Orthorhombic Fe5Cd from first principles

This crystal was modelled from Fe5Zn (Cmmm) by replacing Zn by Cd.

PBEsol: plane-wave DFT (our DFT code), gave the structure
HSE06: hybrid DFT (our DFT code), relaxed for itself
MACE-MPA-0: machine-learned potential, relaxed for itself

Computing times, on virtual CPUs of a shared AMD EPYC server
Method | k-points | One run
PBEsol (our DFT code) | 10×10×13 | 2.2 min on 1 CPU
r2SCAN (GPAW) | 10×10×13 | not given
HSE06 (our DFT code) | 8×8×11 | 67 s on 16 CPUs
HISS (our DFT code) | 8×8×11 | 74 s on 16 CPUs
MACE-MPA-0 | n/a | under 1 s on 1 CPU
PBEsol+DMFT (w2dynamics) | 14×10×10 | not given
One run is the wall time to compute the 6-atom cell from scratch, at fixed geometry with those k-points, plus any analysis of its bands, orbitals and charges, which differs between methods. DMFT's k-points and times are for primitive cells, which can have fewer atoms, and one run covers its bands and all the iterations of its loop.

HSE06 tends to make a metal's bands too wide and its moments too large, so a GGA is often nearer to measurement. The density of states is a broadened average over interpolated bands, and can be 20% or more from the value at the Fermi level itself. Bulk Fe5Cd was computed with parallel spins. At its relaxed geometry under PBEsol, one antiparallel start ends about 65 meV per magnetic atom higher, and no other order was tried. A review of the runs doubts the spin moment per atom and density of states from HISS (our DFT code), as the run may have ended in a false, metastable or unconverged electronic or spin state.

The crystal is orthorhombic (Cmmm). Its primitive cell in fractional coordinates:
a, b, c = 6.415, 6.415, 2.964 Å; α, β, γ = 90°, 90°, 142.45°
Fe 0 0 0
Fe 0.6795 0.3205 0
Fe 0.3205 0.6795 0
Fe 0.8349 0.1651 0.5
Fe 0.1651 0.8349 0.5
Cd 0.5 0.5 0.5

Property | Method and value
Formation energy (eV/atom) | PBEsol gives 0.235, HSE06 gives 0.131, MACE-MPA-0 gives 0.240
Spin moment per atom (μB) | PBEsol gives 1.99, HSE06 gives 2.45
Volume per atom (Å³) | PBEsol gives 12.39, HSE06 gives 13.84, MACE-MPA-0 gives 13.26
Bulk modulus (GPa) | MACE-MPA-0 gives 147
Density of states at E_F (states/eV per atom) | PBEsol gives 0.77, HSE06 gives 0.38
Highest phonon at Γ (cm⁻¹) | PBEsol gives 327, MACE-MPA-0 gives 279

It has no band gap in PBEsol, and the states at the Fermi level are mainly Fe d. It has none in HSE06 or HISS either. Dynamical mean-field theory (PBEsol+DMFT in w2dynamics; U = 6.6 eV and J = 0.82 eV on Fe d) describes the paramagnet at 600 K. Such results depend on U and J. The paramagnet is a bad metal, in which d electrons of Fe scatter too strongly to form quasiparticles, so it has no mass enhancement. It has unscreened d moments of up to 2.1 μB.

At 0 K, PBEsol finds no imaginary vibration at the zone centre. In PBEsol it is unstable against its elements.